Crystal record: CoNi2Mn3 (R32)

This crystal was derived from CoNi2Cu3 (R32; itself made from NiCu by substitution) by replacing Cu by Mn.

How was it computed?
Structure relaxed by PBEsol in our DFT code. Relaxed separately: the hybrid HSE06 (our DFT code), the machine-learned potential SevenNet-l3i5 and the hybrid HSEsol (our DFT code).

Computing times, on virtual CPUs of a shared Intel Xeon server
Method | k-points | One run
PBEsol (our DFT code) | 10×10×10 | 73 s on 1 CPU
TM (VASP) | 10×10×10 | not given
HSEsol (our DFT code) | 8×8×8 | 1.9 min on 4 CPUs
HSE06 (our DFT code) | 8×8×8 | 2.9 min on 4 CPUs
SevenNet-l3i5 | n/a | under 1 s on 1 CPU
PBEsol+DMFT (w2dynamics) | 14×14×14 | not given
One run is the wall time to compute the 6-atom cell from scratch, at fixed geometry with those k-points, plus any analysis of its bands, orbitals and charges, which differs between methods. DMFT's k-points and times are for primitive cells, which can have fewer atoms, and one run covers its bands and all the iterations of its loop.

The properties listed below are for a state with no moment on Co, Mn or Ni. Bulk CoNi2Mn3 was computed without spin, since parallel spins gain little or nothing in it. At its relaxed geometry under PBEsol, an antiparallel start keeps its moments and ends about 10 meV per magnetic atom lower, which may be the k-mesh's error, so whether it is magnetic is left open. The formation energy's elemental references include antiferromagnetic fcc Mn. HSE06 tends to make a metal's bands too wide and its moments too large, so a GGA is often nearer to measurement. HSEsol tends to make a metal's bands too wide and its moments too large, so a GGA is often nearer to measurement. HSEsol is HSE06's screened hybrid on PBEsol in place of PBE. The density of states is a broadened average over interpolated bands, and can be 20% or more from the value at the Fermi level itself.

Where are the atoms?
The crystal is trigonal (R32). Its primitive cell in extended XYZ format, in Å:
6
Lattice="2.1115 1.2191 3.9591 -2.1115 1.2191 3.9591 0 -2.4382 3.9591" pbc="T T T"
Co 0 0 5.939
Ni 0 0 1.983
Ni 0 0 9.894
Mn -1.408 0.001 3.959
Mn 0.703 -1.22 3.959
Mn 0.705 1.219 3.959

What does the calculation predict?
Property | PBEsol | HSE06 | SevenNet-l3i5 | HSEsol
Formation energy (eV/atom) | 0.027 | n/a | 0.064 | n/a
Volume per atom (Å³) | 10.19 | 10.09 | 10.86 | 9.82
Bulk modulus (GPa) | 288 | n/a | 211 | n/a
Density of states at E_F (states/eV per atom) | 1.46 | 0.86 | n/a | 0.83
Shear modulus (GPa) | 133 | n/a | 97 | n/a
Debye temperature from elasticity (K) | 582 | n/a | 501 | n/a
Highest phonon at Γ (cm⁻¹) | 320 | n/a | 338 | n/a

It has no band gap in PBEsol, and the states at the Fermi level are mainly Mn d and Ni d. It has none in HSEsol or HSE06 either. Dynamical mean-field theory (PBEsol+DMFT in w2dynamics; U = 7.3 eV and J = 0.88 eV on Co d; U = 6 eV and J = 0.76 eV on Mn d; U = 8.5 eV and J = 0.93 eV on Ni d) describes the paramagnet at 600 K. Such results depend on U and J. The paramagnet is a Fermi liquid. It has a mass enhancement of 1.9 and unscreened d moments of up to 1.0 μB.

What is known of its stability?
At 0 K, PBEsol finds no imaginary vibration at the zone centre. In PBEsol it is unstable against its elements.